Trigonal BaMg2AsBi from first principles

BaMg2AsBi was derived from CaMg2AsBi (P3m1) by replacing Ca by Ba.

VASP relaxed the cell in r2SCAN, with PBE PAW potentials (Mg, As, Ba_sv_GW, Bi_d), a 520 eV cutoff, Gaussian smearing of 0.02 eV. That geometry also served for the hybrid HSE06 (VASP).

Computing times, on virtual CPUs of a shared AMD EPYC server
Method | k-points | One run
r2SCAN (VASP) | 7×7×4 | not given
GLLB-SC (GPAW) | 7×7×4 | 2 min on 2 CPUs
TASK (GPAW) | 7×7×4 | 3.3 min on 2 CPUs
HSE06 (VASP) | 4×4×2 | not given
B3PW91 (VASP) | 4×4×2 | not given
One run is the wall time to compute the 5-atom cell from scratch, at fixed geometry with those k-points, plus any analysis of its bands, orbitals and charges, which differs between methods.

Spin-orbit coupling is left out of the properties listed below, though the crystal holds Bi. For the thermal conductivity, force constants were fitted to randomly displaced supercells, with k-meshes of their own, for the phonons' Boltzmann equation with three-phonon, four-phonon and isotope scattering. The crystal is perfect, ordered and at its 0 K volume, and conduction and scattering by electrons are left out. With r2SCAN or PBEsol, half of about 90 measured crystals came within a fifth and nine in ten within a factor of 2, not counting the softest and most anharmonic, for which no value is given. Where no program gave Born charges under r2SCAN, PBEsol's were used, which in eleven tests changed a value by up to 4%. A random alloy can conduct several times less than an ordered one, and tens of times less if its masses differ widely. A learned potential lacks long-range dipole forces, and is typically 10 to 25% from DFT.

The crystal is trigonal (P3m1). Its primitive cell in JSON:
{"lattice_angstrom": [[4.6797, 0.0, 0.0], [-2.3399, 4.0528, 0.0], [0.0, 0.0, 8.0324]], "species": ["Mg", "Mg", "Ba", "As", "Bi"], "fractional": [[0.3333, 0.6667, 0.35], [0.6667, 0.3333, 0.5896], [0.0, 0.0, 0.998], [0.6667, 0.3333, 0.2539], [0.3333, 0.6667, 0.7153]]}

Property | r2SCAN | HSE06
Band gap (eV) | 0.98 | 1.12
Formation energy (eV/atom) | −0.945 | n/a
Volume per atom (Å³) | 30.47 | n/a
Mean lattice thermal conductivity at 300 K (W/(m K)) | 3.44 | n/a

In r2SCAN the valence edge is mainly Bi p. LDA in the program GPAW disagrees on the band gap, giving 0.43 eV. TASK in the program GPAW disagrees on the band gap, giving 1.65 eV.

At 0 K, r2SCAN finds no imaginary vibration at the zone centre.